Crystal record: MgLaAu2Zn2 (P-3m1)

The starting structure is a calculated one from the Alexandria database (agm004745183).

We optimised the atoms and lattice with plane-wave r2SCAN in our DFT code, keeping the symmetry. For comparison we relaxed it with PBEsol (our DFT code).

Computing times, on virtual CPUs of a shared AMD EPYC server
Method | k-points | One run
r2SCAN (our DFT code) | 9×9×5 | 24 s on 1 CPU
PBEsol (our DFT code) | 9×9×5 | 22 s on 1 CPU
revTPSS (VASP) | 9×9×5 | not given
SCAN+rVV10 (VASP) | 9×9×5 | not given
HSE06 (our DFT code) | 7×7×4 | 36 s on 4 CPUs
HSE12 (our DFT code) | 7×7×4 | 38 s on 4 CPUs
One run is the wall time to compute the 6-atom cell from scratch, at fixed geometry with those k-points, plus any analysis of its bands, orbitals and charges, which differs between methods.

The plasma energy is the unscreened one, from the bands' slopes on the Fermi surface, which was sampled on a fine grid of its own, and not on the k-mesh. It is not the plasmon's energy, which is shifted by transitions between bands. Among metals that have been measured, Drude fits to optical data mostly come within 10% of such values for simple and noble metals. They are up to about 40% lower for transition metals and their compounds, and lower still for strongly correlated ones. The mean over directions is a root mean square. Spin-orbit coupling can matter with Au: in tests on metals with 5d elements, it lowered the plasma energy by 5% typically and 17% at most. The resistivity is only the part that phonons cause in a perfect, ordered crystal, by the Boltzmann equation with harmonic phonons and no thermal expansion. In tests, half of 74 compounds measured 1.1 to 2 times r2SCAN's value, or 1.2 to 2.1 times PBEsol's, in part from their defects. A quarter measured more, carbides often several times as much, and a few about a third less than was computed. Spin-orbit coupling is left out, and can matter with Au: in tests with Ta, W, Re, Ir and Pt, leaving it out put the resistivity 4 to 36% low. The mean over directions is the inverse of the mean conductivity, and is near a polycrystal's value.

The crystal is trigonal (P-3m1). Its primitive cell in extended XYZ format, in Å:
6
Lattice="4.4853 0 0 -2.2426 3.8843 0 0 0 7.053" pbc="T T T"
Mg 0 0 3.527
Zn 0 2.59 4.872
Zn 2.243 1.295 2.181
La 0 0 0
Au 0 2.59 2.042
Au 2.243 1.295 5.011

Property | Method and value
Formation energy (eV/atom) | r2SCAN gives −0.606, PBEsol gives −0.553
Volume per atom (Å³) | r2SCAN gives 20.48, PBEsol gives 19.89
Resistivity from phonons at 300 K (mean over directions), in μΩ cm | r2SCAN gives 35.7, PBEsol gives 31.7
Drude plasma energy (mean over directions), in eV | r2SCAN gives 4.81, PBEsol gives 4.70

It has no band gap in r2SCAN. It has none in HSE06 or HSE12 either.

At 0 K, r2SCAN finds no imaginary vibration in a supercell of 108 atoms.